GaAlTe3 (Cm)

GaAlTe3 was modelled from GaAlSe3 (Cm; itself made from Ga2O3 by substitution) by replacing Se by Te.

VASP relaxed the cell in PBEsol, with PBE PAW potentials (Al, Ga_d, Te), a 450 eV cutoff, Gaussian smearing of 0.02 eV. That geometry also served for the hybrid HSE06@PBE (GPAW) and r2SCAN (VASP).

Computing times, on virtual CPUs of a shared server
Method | k-points | One run
PBEsol (VASP) | 7×4×7 | not given
r2SCAN (VASP) | 7×4×7 | not given
HSE06@PBE (GPAW) | 4×2×4 | 4.1 min on 4 CPUs
One run is the wall time to compute the 10-atom cell from scratch, at fixed geometry with those k-points, plus any analysis of its bands, orbitals and charges, which differs between methods.

A machine-learned potential finds that this structure, once disturbed, distorts and gains at least 47 meV per atom. The HSE06@PBE k-mesh misses a band edge, which was reached by a step of 0.20 eV along the PBEsol bands. Spin-orbit coupling is left out of the properties listed below, though the crystal holds Te.

Property | Method and value
Band gap (eV) | PBEsol gives 0.22, HSE06@PBE gives 0.65, r2SCAN gives 0.46
Formation energy (eV/atom) | PBEsol gives −0.246
Volume per atom (Å³) | PBEsol gives 28.21

The machine-learned potential PET-MAD-S 1.6 has no result, as it relaxes the parent to another structure.

The crystal is monoclinic (Cm). Its primitive cell in extended XYZ format, in Å:
10
Lattice="0 4.1528 0 -1.9078 0 7.8463 8.6465 -2.0764 0.0493" pbc="T T T"
Al 2.181 2.076 2.638
Al -0.039 0 6.406
Ga 4.541 0 5.634
Ga 6.719 2.076 1.694
Te -0.318 2.076 1.435
Te 7.31 0 5.482
Te 1.858 0 4.491
Te 4.861 2.076 3.593
Te 3.608 2.076 7.159
Te 2.971 0 0.947